Relaxed structures: InAlAs2

Superlattices of InAlAs2 and InAlSb2 were built with (10-10) interfaces. Each has n planes of As and then n of Sb, and n was varied. Indices refer to the conventional cell of the ordered crystal (R3m). On the cubic axes of the simpler crystal in which Al and In aren't told apart, (10-10) is of the type {211}. Each stands free: its atoms and lattice relaxed, so the two kinds of layer share one in-plane lattice. The two pure crystals are given unstrained, in the same structure.

InAlAs2 (R3m), relaxed in PBE (VASP):
{"group": "R3m", "cell": {"a": 4.21, "c": 20.658}, "sites": [["Al", "3a", 0, 0, 0.0002], ["As", "3a", 0, 0, 0.3698], ["As", "3a", 0, 0, 0.8806], ["In", "3a", 0, 0, 0.4994]]}

InAlSbAs (Pm), 1 + 1 superlattice, relaxed in PBE (VASP):
{"group": "Pm", "cell": {"a": 7.587, "b": 4.377, "c": 7.598, "beta": 109.45}, "sites": [["Al", "1a", 0.0087, 0, 0.9901], ["Al", "1b", 0.4904, 0.5, 0.0082], ["As", "1b", 0.1302, 0.5, 0.89], ["As", "1b", 0.6195, 0.5, 0.3586], ["In", "1a", 0.5091, 0, 0.4935], ["In", "1b", 0.9921, 0.5, 0.5107], ["Sb", "1a", 0.1205, 0, 0.3603], ["Sb", "1a", 0.6295, 0, 0.8885]]}

InAlSbAs (Pm), 2 + 2 superlattice, relaxed in PBE (VASP):
{"group": "Pm", "cell": {"a": 8.791, "b": 4.377, "c": 12.352, "beta": 90.09}, "sites": [["Al", "1a", 0.5123, 0, 0.4919], ["Al", "1a", 0.9881, 0, 0.0075], ["Al", "1b", 0.2301, 0.5, 0.2407], ["Al", "1b", 0.7659, 0.5, 0.7588], ["As", "1a", 0.7462, 0, 0.38], ["As", "1a", 0.7716, 0, 0.8706], ["As", "1b", 0.9835, 0.5, 0.6313], ["As", "1b", 0.9977, 0.5, 0.1193], ["In", "1a", 0.5177, 0, 0.9902], ["In", "1a", 0.988, 0, 0.5082], ["In", "1b", 0.2415, 0.5, 0.7411], ["In", "1b", 0.7591, 0.5, 0.2571], ["Sb", "1a", 0.2369, 0, 0.8816], ["Sb", "1a", 0.2497, 0, 0.37], ["Sb", "1b", 0.4935, 0.5, 0.1301], ["Sb", "1b", 0.5182, 0.5, 0.6214]]}
